Computed properties of Ta2MoO8 (Cmm2)

Ta2MoO8 was modelled from V2MoO8 (Cmm2) by replacing V by Ta.

How was it computed?
r2SCAN: meta-GGA DFT (VASP), gave the structure
B3LYP: hybrid DFT (VASP), at the r2SCAN geometry
PBEsol: plane-wave DFT (VASP), relaxed for itself

Computing times, on virtual CPUs of a shared AMD EPYC server
Method | k-points | One run
r2SCAN (VASP) | 7×7×7 | not given
r2SCAN (GPAW) | 7×7×7 | 18 min on 8 CPUs
PBEsol (VASP) | 7×7×7 | not given
SCAN (VASP) | 7×7×7 | not given
B3LYP (VASP) | 4×4×4 | not given
One run is the wall time to compute the 11-atom cell from scratch, at fixed geometry with those k-points, plus any analysis of its bands, orbitals and charges, which differs between methods.

A machine-learned potential finds that this structure, once disturbed, distorts and gains at least 13 meV per atom.

Where are the atoms?
The crystal is orthorhombic, Cmm2 (No. 35), with a = 3.792 Å, b = 20.648 Å, c = 3.895 Å. Its sites are O 2b (0, 1/2, 0.477), 4e (0, 0.2101, 0.959), 4e (0, 0.4090, 0.965), 4e (0, 0.3164, 0.458), 2a (0, 0, 0.980); Ta 4e (0, 0.3171, 0.944); Mo 2b (0, 1/2, 0.036). Ta has 6 O at 1.89 to 2.21 Å; Mo has 6 O at 1.72 to 2.18 Å.

What does the calculation predict?
Property | r2SCAN | B3LYP | PBEsol
Band gap (eV) | 1.58 | 2.78 | 1.26
Formation energy (eV/atom) | −2.726 | n/a | −2.574
Volume per atom (Å³) | 13.86 | n/a | 13.80
Harmonic-mean electron mass (m_e) | n/a | n/a | 0.643
Harmonic-mean hole mass (m_e) | 2.38 | n/a | 2.40

In r2SCAN the gap is indirect; the valence edge is mainly O p; the conduction edge is mainly Mo d.

What is known of its stability?
At 0 K, the machine-learned potential CHGNet 0.3.0 finds it unstable, with imaginary vibration at the zone centre (down to 169i cm⁻¹).